Crystal record: TaNiGa (I4mm)

The starting structure is a calculated one from the Alexandria database (agm001835745).

Method
Structure relaxed by r2SCAN in a DFT program. Relaxed separately: the hybrid HSE06.

Computing times, on virtual CPUs of a shared AMD EPYC server
Method | k-points | One run
r2SCAN | 13×13×13 | 49 s on 1 CPU
r2SCAN+rVV10 | 13×13×13 | 33 s on 1 CPU
HSE06 | 11×11×11 | 43 s on 6 CPUs
PBEsol+DMFT (w2dynamics) | 18×18×18 | not given
One run is the wall time to compute the 3-atom cell from scratch, at fixed geometry with those k-points, plus any analysis of its bands, orbitals and charges, which differs between methods. DMFT's k-points and times are for primitive cells, which can have fewer atoms, and one run covers its bands and all the iterations of its loop.

The properties listed below are for a state with no moment on Ni. The plasma energy is the unscreened one, from the bands' slopes on the Fermi surface, which was sampled on a fine grid of its own, and not on the k-mesh. It is not the plasmon's energy, which is shifted by transitions between bands. Among metals that have been measured, Drude fits to optical data mostly come within 10% of such values for simple and noble metals. They are up to about 40% lower for transition metals and their compounds, and lower still for strongly correlated ones. The mean over directions is a root mean square. Spin-orbit coupling can matter with Ta: in tests on metals with 5d elements, it lowered the plasma energy by 5% typically and 17% at most. The resistivity is only the part that phonons cause in a perfect, ordered crystal, by the Boltzmann equation with harmonic phonons and no thermal expansion. In tests, half of 74 compounds measured 1.1 to 2 times r2SCAN's value, or 1.2 to 2.1 times PBEsol's, in part from their defects. A quarter measured more, carbides often several times as much, and a few about a third less than was computed. Spin-orbit coupling is left out, and can matter with Ta: in tests with Ta, W, Re, Ir and Pt, leaving it out put the resistivity 4 to 36% low. The mean over directions is the inverse of the mean conductivity, and is near a polycrystal's value. HSE06 tends to make a metal's bands too wide and its moments too large, so a GGA is often nearer to measurement.

Properties
Formation energy (eV/atom): r2SCAN gives −0.300, HSE06 gives −0.318
Volume per atom (Å³): r2SCAN gives 13.94, HSE06 gives 13.99
Resistivity from phonons at 300 K (mean over directions), in μΩ cm: r2SCAN gives 15.6
Drude plasma energy (mean over directions), in eV: r2SCAN gives 5.05

It has no band gap in r2SCAN, and the states at the Fermi level are mainly Ta d and Ni d. It has none in HSE06 either. Dynamical mean-field theory (PBEsol+DMFT in w2dynamics; U = 8.5 eV and J = 0.93 eV on Ni d) describes the paramagnet at 600 K. Such results depend on U and J. The paramagnet is a Fermi liquid. It has a mass enhancement of 1.2 and no large unscreened d moment.

Experiment
A sample of this composition has been made, with a cell that fits P63/mmc (Heletta et al., 2019).

Stability
At 0 K, r2SCAN finds no imaginary vibration in a supercell of 375 atoms.

Structure
data_TaNiGa
_symmetry_space_group_name_H-M 'I4mm'
_symmetry_Int_Tables_number 107
_cell_length_a 2.857
_cell_length_b 2.857
_cell_length_c 10.251
_cell_angle_alpha 90
_cell_angle_beta 90
_cell_angle_gamma 90
loop_
_atom_site_label
_atom_site_fract_x
_atom_site_fract_y
_atom_site_fract_z
Ni1 0 0 0.6738
Ga1 0 0 0.3106
Ta1 0 0 0.0002